Relaxed structures: Ca3Au4Ge2

Films of Ca3Au4Ge2 were cut with (001) or (110) faces. Each has the bulk's composition, and bare surfaces. Indices refer to the conventional cell of the ordered crystal (C2/m). The in-plane lattice was held at the bulk's, and all atoms relaxed.

Ca3Au4Ge2 (C2/m), relaxed in PBEsol:
{"group": "C2/m", "cell": {"a": 10.566, "b": 4.527, "c": 8.688, "beta": 113.42}, "sites": [["Au", "4i", 0.0908, 0, 0.4131], ["Au", "4i", 0.2207, 0.5, 0.0705], ["Ca", "2a", 0, 0, 0], ["Ca", "4i", 0.1433, 0.5, 0.6865], ["Ge", "4i", 0.1518, 0.5, 0.321]]}

The (001) surface of Ca3Au4Ge2 (C2/m), 15.9 Å film, relaxed in r2SCAN:
18
Lattice="5.8039 0.0117 0 -1.7923 4.1827 0 0 0 27.5592" pbc="T T F"
Au 1.166 2.975 7.013
Ca 4.063 1.741 7.079
Ge 1.248 0.535 7.258
Au 3.584 4.011 9.06
Ca 0.6 2.733 9.912
Au 3.468 1.486 10.223
Ca 3.279 3.88 12.219
Ge 2.111 0.905 12.349
Au 0.398 2.646 13.119
Au 3.807 1.631 14.44
Ge 2.094 3.373 15.211
Ca 0.926 0.397 15.341
Au 0.737 2.791 17.336
Ca 3.604 1.545 17.648
Au 0.621 0.266 18.499
Ge 2.957 3.742 20.302
Au 3.038 1.302 20.546
Ca 0.141 2.536 20.481

The (001) surface of Ca3Au4Ge2 (C2/m), 15.9 Å film, relaxed in PBEsol:
18
Lattice="5.7475 0.0002 0 -1.7832 4.1613 0 0 0 27.5592" pbc="T T F"
Ca 4.314 1.849 7.071
Au 1.429 3.075 7.209
Ge 1.604 0.687 7.819
Au 3.526 3.974 9.107
Au 3.242 1.389 10.093
Ca 0.452 2.656 10.082
Ca 3.216 3.841 12.218
Ge 2.095 0.898 12.339
Au 0.377 2.624 13.168
Au 3.778 1.619 14.391
Ge 2.061 3.346 15.22
Ca 0.94 0.403 15.341
Ca 3.704 1.587 17.477
Au 0.913 2.854 17.466
Au 0.629 0.27 18.452
Ge 2.552 3.556 19.741
Au 2.726 1.168 20.351
Ca -0.159 2.395 20.488

The (110) surface of Ca3Au4Ge2 (C2/m), 8.2 Å film, relaxed in r2SCAN:
18
Lattice="5.8039 -0.0275 0 -2.6378 8.1902 0 0 0 20.0283" pbc="T T F"
Ge 2.876 5.743 6.434
Ca 1.285 3.158 6.51
Au -1.836 8.011 6.867
Au 4.41 4.011 7.576
Ca 3.918 0.626 8.059
Au 1.091 5.562 8.341
Au 1.095 1.501 9.032
Ge 2.613 3.534 9.356
Ca -1.88 6.622 9.451
Ca -0.367 3.688 10.578
Ge 0.945 6.75 10.673
Au 5.101 0.592 10.996
Au 2.466 4.721 11.687
Ca 2.278 1.466 11.969
Au -0.852 6.272 12.452
Au -0.41 2.299 13.161
Ca 2.273 7.125 13.518
Ge 0.682 4.54 13.595

The (110) surface of Ca3Au4Ge2 (C2/m), 8.2 Å film, relaxed in PBEsol:
18
Lattice="5.7475 0.0002 0 -2.5737 8.0877 0 0 0 20.0283" pbc="T T F"
Ca 1.338 3.096 6.517
Ge 2.916 5.664 6.481
Au -1.727 7.889 6.893
Au 4.445 3.946 7.625
Ca 3.89 0.628 8.077
Au 1.075 5.492 8.333
Au 1.07 1.502 9.028
Ge 2.592 3.521 9.357
Ca -1.824 6.536 9.447
Ca -0.352 3.65 10.581
Ge 0.98 6.666 10.672
Au 5.075 0.597 11
Au 2.496 4.695 11.695
Ca 2.255 1.471 11.952
Au -0.874 6.241 12.403
Au -0.449 2.298 13.136
Ge 0.655 4.523 13.548
Ca 2.234 7.091 13.511
